Relaxed structures: HfNbSnS6

One point defect at a time was put into HfNbSnS6: S vacancy (site 1 of 6); Hf vacancy. The perfect cell has 36 atoms. Its lattice was held, and the atoms relaxed.

A neutral S vacancy (site 1 of 6) in HfNbSnS6 (P3m1), 36-atom cell, relaxed in PBE+D3(BJ):
35
Lattice="3.5386 -6.1291 0 -7.0773 0 0 0 0 -17.282" pbc="T T T"
Sn -0.306 -0.177 -16.728
S -0.017 -4.096 -15.862
S -3.404 -3.865 -15.787
S -5.049 -1.015 -15.787
S -1.706 -5.071 -12.969
S 1.828 -5.078 -12.993
S -3.467 -2.002 -12.966
S 0.055 -2.007 -12.993
Hf -3.477 -6.094 -11.491
Hf 0.059 -6.094 -11.481
Hf -5.245 -3.028 -11.508
Hf -1.709 -3.031 -11.481
S -3.486 -4.052 -10.007
S 0.069 -4.046 -10.003
S -5.252 -0.993 -10.007
S -1.704 -0.984 -9.998
S -1.79 -5.12 -7.232
S 1.746 -5.123 -7.232
S -3.561 -2.056 -7.228
S -0.024 -2.056 -7.232
Nb -1.788 -3.08 -5.769
Nb 1.738 -3.083 -5.776
Nb -3.561 -0.009 -5.769
Nb -0.02 -0.012 -5.769
S -3.569 -4.099 -4.314
S -0.027 -4.102 -4.305
S -5.334 -1.041 -4.314
S -1.79 -1.034 -4.313
S -2.087 -5.291 -1.563
S -3.559 -2.055 -1.649
S 1.78 -5.139 -1.519
S -0.022 -2.018 -1.519
Sn -0.148 -6.063 -0.293
Sn -1.786 -3.226 -0.293
Sn 1.767 -3.066 -0.042

A neutral Hf vacancy in HfNbSnS6 (P3m1), 36-atom cell, relaxed in PBE+D3(BJ):
{"group": "P3m1", "cell": {"a": 7.077, "c": 17.282}, "sites": [["Hf", "3d", 0.5001, 0.0001, 0.661], ["Nb", "1a", 0, 0, 0.3366], ["Nb", "3d", 0.0009, 0.5004, 0.3375], ["S", "1b", "1/3", "2/3", 0.0906], ["S", "1b", "1/3", "2/3", 0.4227], ["S", "1b", "1/3", "2/3", 0.7477], ["S", "1c", "2/3", "1/3", 0.2529], ["S", "1c", "2/3", "1/3", 0.573], ["S", "1c", "2/3", "1/3", 0.9135], ["S", "3d", 0.1667, 0.3334, 0.9137], ["S", "3d", 0.1668, 0.3336, 0.2525], ["S", "3d", 0.168, 0.336, 0.5762], ["S", "3d", 0.3326, 0.1663, 0.4214], ["S", "3d", 0.3332, 0.1666, 0.0905], ["S", "3d", 0.3386, 0.1693, 0.7449], ["Sn", "1a", 0, 0, 0.0015], ["Sn", "3d", 0, 0.5, 0.0016]]}
